Sr4B2O6BrCl (P3m1)

Sr4B2O6BrCl was derived from Ba2BO3Br (P-3m1) by replacing 50% of the Br by Cl in an ordered pattern, then replacing Ba by Sr.

How was it computed?
r2SCAN: meta-GGA DFT (our DFT code), gave the structure
HSE06: hybrid DFT (our DFT code), at the r2SCAN geometry
PBEsol: plane-wave DFT (our DFT code), relaxed for itself

Computing times, on virtual CPUs of a shared AMD EPYC server
Method | k-points | One run
r2SCAN (our DFT code) | 5×5×2 | 54 s on 1 CPU
PBEsol (our DFT code) | 5×5×2 | 34 s on 1 CPU
r2SCAN+D3(BJ)-ATM (our DFT code) | 5×5×2 | 36 s on 1 CPU
DD-r2SCANH (VASP) | 3×3×1 | not given
HSE06 (our DFT code) | 4×4×2 | 2.1 min on 1 CPU
One run is the wall time to compute the 14-atom cell from scratch, at fixed geometry with those k-points, plus any analysis of its bands, orbitals and charges, which differs between methods. One run of DD-r2SCANH (VASP) leaves out the run for its permittivity. Semilocal runs correct the energies, forces and stresses of HSE06 (our DFT code) for a coarse k-mesh, and a single run's time leaves them out.

The formation energy's elemental references include the Br2 molecule. The HSE06 k-mesh is coarse, which can put its gap about 0.05 eV off.

Where are the atoms?
The crystal is trigonal (P3m1). Its primitive cell in POSCAR format:
Sr4B2O6BrCl
1.0
5.2922 0 0
-2.6461 4.5832 0
0 0 10.2227
B O Cl Br Sr
2 6 1 1 4
Direct
0 0 0.1347
0 0 0.866
0.1505 0.8495 0.8671
0.8495 0.1505 0.1336
0.1505 0.3011 0.8671
0.8495 0.6991 0.1336
0.6989 0.8495 0.8671
0.3009 0.1505 0.1336
0.3333 0.6667 0.3827
0.6667 0.3333 0.6105
0.3333 0.6667 0.075
0.6667 0.3333 0.9287
0.3333 0.6667 0.6992
0.6667 0.3333 0.301

B has 3 O at 1.38 Å.

What is known of its stability?
At 0 K, r2SCAN finds no imaginary vibration at the zone centre.

What does the calculation predict?
Property | r2SCAN | HSE06 | PBEsol
Band gap (eV) | 3.74 | 4.69 | 3.28
Formation energy (eV/atom) | −3.027 | n/a | −2.836
Volume per atom (Å³) | 17.71 | n/a | 17.31
Mean static permittivity | 8.7 | n/a | 9.5
Bulk modulus (GPa) | n/a | n/a | 57
Harmonic-mean electron mass (m_e) | 0.517 | 0.498 | 0.471

In r2SCAN the gap is direct; the valence edge is mainly O p. The hybrid DD-r2SCANH in the program VASP disagrees on the band gap, giving 6.41 eV.